Trigonal Ga3SbTe2 from first principles

Ga3SbTe2 was derived from In3SbTe2 (P-3m1) by replacing In by Ga.

Method
Structure relaxed by r2SCAN in our DFT code. Relaxed separately: PBEsol (our DFT code).

Computing times, on virtual CPUs of a shared AMD EPYC server
Method | k-points | One run
r2SCAN (our DFT code) | 12×12×4 | 69 s on 1 CPU
PBEsol (our DFT code) | 12×12×4 | 39 s on 1 CPU
SCAN (VASP) | 12×12×4 | not given
rMS-RPBEl (VASP) | 12×12×4 | not given
HSE06 (our DFT code) | 10×10×3 | 43 s on 6 CPUs
One run is the wall time to compute the 6-atom cell from scratch, at fixed geometry with those k-points, plus any analysis of its bands, orbitals and charges, which differs between methods.

The plasma energy is the unscreened one, from the bands' slopes on the Fermi surface, which was sampled on a fine grid of its own, and not on the k-mesh. It is not the plasmon's energy, which is shifted by transitions between bands. Among metals that have been measured, Drude fits to optical data mostly come within 10% of such values for simple and noble metals. They are up to about 40% lower for transition metals and their compounds, and lower still for strongly correlated ones. The mean over directions is a root mean square. The resistivity is only the part that phonons cause in a perfect, ordered crystal, by the Boltzmann equation with harmonic phonons and no thermal expansion. In tests, half of 74 compounds measured 1.1 to 2 times r2SCAN's value, or 1.2 to 2.1 times PBEsol's, in part from their defects. A quarter measured more, carbides often several times as much, and a few about a third less than was computed. The mean over directions is the inverse of the mean conductivity, and is near a polycrystal's value.

Structure
data_Ga3SbTe2
_symmetry_space_group_name_H-M 'P-3m1'
_symmetry_Int_Tables_number 164
_cell_length_a 4.108
_cell_length_b 4.108
_cell_length_c 10.101
_cell_angle_alpha 90
_cell_angle_beta 90
_cell_angle_gamma 120
loop_
_atom_site_label
_atom_site_fract_x
_atom_site_fract_y
_atom_site_fract_z
Ga1 0 0 0
Ga2 0.3333 0.6667 0.3444
Sb1 0 0 0.5
Te1 0.6667 0.3333 0.1675

Properties
Method | Formation energy (eV/atom) | Volume per atom (Å³) | Resistivity from phonons at 300 K (mean over directions), in μΩ cm | Drude plasma energy (mean over directions), in eV
r2SCAN | −0.129 | 24.61 | n/a | 6.50
PBEsol | −0.139 | 23.94 | 16.5 | 6.83

It has no band gap in r2SCAN, and the states at the Fermi level are mainly Ga p, Sb p, Ga s and Te p. It has none in HSE06 either.

Stability
At 0 K, r2SCAN finds an imaginary vibration in a supercell of 192 atoms, which may only come from too few k-points, though PBEsol finds no imaginary vibration in a supercell of 192 atoms.